Relaxed structures: CdCl2

A uniaxial stress strained CdCl2 along [11-20]. Positive strain is tensile. The atoms and the rest of the lattice relaxed, so that the only stress is the imposed one.

CdCl2 (R-3m), relaxed in LDA (GPAW):
{"group": "R-3m", "cell": {"a": 3.76, "c": 16.884}, "sites": [["Cd", "3a", 0, 0, 0], ["Cl", "6c", 0, 0, 0.2495]]}

CdCl2 (R-3m), -2% uniaxial strain along [11-20], relaxed in PBE+D3(BJ) (VASP):
{"group": "C2/m", "cell": {"a": 6.726, "b": 3.781, "c": 6.289, "beta": 111.26}, "sites": [["Cd", "2a", 0, 0, 0], ["Cl", "4i", 0.2478, 0, 0.751]]}

CdCl2 (R-3m), -2% uniaxial strain along [11-20], relaxed in LDA (GPAW):
{"group": "C2/m", "cell": {"a": 6.554, "b": 3.686, "c": 6.086, "beta": 111.35}, "sites": [["Cd", "2a", 0, 0, 0], ["Cl", "4i", 0.2465, 0, 0.7478]]}

CdCl2 (R-3m), -1% uniaxial strain along [11-20], relaxed in PBE+D3(BJ) (VASP):
{"group": "C2/m", "cell": {"a": 6.704, "b": 3.819, "c": 6.262, "beta": 111.1}, "sites": [["Cd", "2a", 0, 0, 0], ["Cl", "4i", 0.2492, 0, 0.7514]]}

CdCl2 (R-3m), -1% uniaxial strain along [11-20], relaxed in LDA (GPAW):
{"group": "C2/m", "cell": {"a": 6.533, "b": 3.723, "c": 6.059, "beta": 111.23}, "sites": [["Cd", "2a", 0, 0, 0], ["Cl", "4i", 0.248, 0, 0.7482]]}

CdCl2 (R-3m), +1% uniaxial strain along [11-20], relaxed in PBE+D3(BJ) (VASP):
{"group": "C2/m", "cell": {"a": 6.659, "b": 3.896, "c": 6.204, "beta": 110.73}, "sites": [["Cd", "2a", 0, 0, 0], ["Cl", "4i", 0.248, 0.5, 0.2479]]}

CdCl2 (R-3m), +1% uniaxial strain along [11-20], relaxed in LDA (GPAW):
{"group": "C2/m", "cell": {"a": 6.491, "b": 3.798, "c": 6.004, "beta": 110.94}, "sites": [["Cd", "2a", 0, 0, 0], ["Cl", "4i", 0.249, 0.5, 0.2511]]}

CdCl2 (R-3m), +2% uniaxial strain along [11-20], relaxed in PBE+D3(BJ) (VASP):
{"group": "C2/m", "cell": {"a": 6.637, "b": 3.935, "c": 6.175, "beta": 110.53}, "sites": [["Cd", "2a", 0, 0, 0], ["Cl", "4i", 0.2467, 0.5, 0.2475]]}

CdCl2 (R-3m), +2% uniaxial strain along [11-20], relaxed in LDA (GPAW):
{"group": "C2/m", "cell": {"a": 6.47, "b": 3.836, "c": 5.976, "beta": 110.76}, "sites": [["Cd", "2a", 0, 0, 0], ["Cl", "4i", 0.2477, 0.5, 0.2507]]}

CdCl2 (R-3m), +2% uniaxial strain along [11-20], other dimensions held, relaxed in PBE+D3(BJ) (VASP):
{"group": "C2/m", "cell": {"a": 6.682, "b": 3.935, "c": 6.233, "beta": 110.94}, "sites": [["Cd", "2a", 0, 0, 0], ["Cl", "4i", 0.2478, 0.5, 0.2452]]}
